Relaxed structures: NbNi3

Biaxial strain was applied to NbNi3 in the (001) plane. Positive strain is tensile. The atoms and the rest of the lattice relaxed, so that the only stress is the imposed one.

NbNi3 (Pmmn), relaxed in SCAN (VASP):
{"group": "Pmmn", "origin": 2, "cell": {"a": 4.211, "b": 5.058, "c": 4.516}, "sites": [["Nb", "2b", 0.25, 0.75, 0.3505], ["Ni", "2a", 0.25, 0.25, 0.3135], ["Ni", "4e", 0.25, 0.5022, 0.844]]}

NbNi3 (Pmmn), -1% biaxial strain in the (001) plane, relaxed in PBE (VASP):
{"group": "Pmmn", "origin": 2, "cell": {"a": 4.211, "b": 5.061, "c": 4.593}, "sites": [["Nb", "2b", 0.25, 0.75, 0.3506], ["Ni", "2a", 0.25, 0.25, 0.3177], ["Ni", "4e", 0.25, 0.5012, 0.8422]]}

NbNi3 (Pmmn), -2% biaxial strain in the (001) plane, relaxed in PBE (VASP):
{"group": "Pmmn", "origin": 2, "cell": {"a": 4.168, "b": 5.01, "c": 4.637}, "sites": [["Nb", "2b", 0.25, 0.75, 0.3526], ["Ni", "2a", 0.25, 0.25, 0.3166], ["Ni", "4e", 0.25, 0.5016, 0.8439]]}

NbNi3 (Pmmn), -3% biaxial strain in the (001) plane, relaxed in PBE (VASP):
{"group": "Pmmn", "origin": 2, "cell": {"a": 4.126, "b": 4.959, "c": 4.686}, "sites": [["Nb", "2b", 0.25, 0.75, 0.355], ["Ni", "2a", 0.25, 0.25, 0.3151], ["Ni", "4e", 0.25, 0.502, 0.8458]]}

NbNi3 (Pmmn), -3% biaxial strain in the (001) plane, relaxed in r2SCAN (GPAW):
{"group": "Pmmn", "origin": 2, "cell": {"a": 4.09, "b": 4.916, "c": 4.649}, "sites": [["Nb", "2b", 0.25, 0.75, 0.3553], ["Ni", "2a", 0.25, 0.25, 0.3132], ["Ni", "4e", 0.25, 0.5022, 0.8467]]}

NbNi3 (Pmmn), -3% biaxial strain in the (001) plane, other dimensions held, relaxed in PBE (VASP):
{"group": "Pmmn", "origin": 2, "cell": {"a": 4.126, "b": 4.959, "c": 4.551}, "sites": [["Nb", "2b", 0.25, 0.75, 0.3512], ["Ni", "2a", 0.25, 0.25, 0.3166], ["Ni", "4e", 0.25, 0.5014, 0.8436]]}
